Relaxed structures: Ni2Cu5

Biaxial strain was applied to Ni2Cu5 in the (001) plane. Positive strain is tensile. Indices refer to the conventional cell of the ordered crystal (C2/m). On the cubic axes of the simpler crystal in which Ni and Cu aren't told apart, (001) is of the type {311}. The atoms and the rest of the lattice relaxed, so that the only stress is the imposed one.

Ni2Cu5 (C2/m), +1.2% biaxial strain in the (001) plane, relaxed in PBEsol:
{"group": "C2/m", "cell": {"a": 8.373, "b": 2.526, "c": 7.366, "beta": 94.95}, "sites": [["Cu", "2c", 0, 0, 0.5], ["Cu", "4i", 0.1416, 0, 0.0698], ["Cu", "4i", 0.2154, 0.5, 0.3548], ["Ni", "4i", 0.071, 0.5, 0.785]]}

Ni2Cu5 (C2/m), +2.4% biaxial strain in the (001) plane, relaxed in PBEsol:
{"group": "C2/m", "cell": {"a": 8.473, "b": 2.556, "c": 7.245, "beta": 93.97}, "sites": [["Cu", "2c", 0, 0, 0.5], ["Cu", "4i", 0.1415, 0, 0.0697], ["Cu", "4i", 0.2154, 0.5, 0.3549], ["Ni", "4i", 0.071, 0.5, 0.7849]]}

Ni2Cu5 (C2/m), +3.6% biaxial strain in the (001) plane, relaxed in PBEsol:
{"group": "C2/m", "cell": {"a": 8.575, "b": 2.586, "c": 7.111, "beta": 92.63}, "sites": [["Cu", "2c", 0, 0, 0.5], ["Cu", "4i", 0.1415, 0, 0.0697], ["Cu", "4i", 0.2154, 0.5, 0.355], ["Ni", "4i", 0.0709, 0.5, 0.785]]}

Ni2Cu5 (C2/m), +3.6% biaxial strain in the (001) plane, other dimensions held, relaxed in PBEsol:
{"group": "C2/m", "cell": {"a": 8.571, "b": 2.586, "c": 7.483, "beta": 95.88}, "sites": [["Cu", "2c", 0, 0, 0.5], ["Cu", "4i", 0.1414, 0, 0.0695], ["Cu", "4i", 0.2159, 0.5, 0.3543], ["Ni", "4i", 0.0709, 0.5, 0.7848]]}
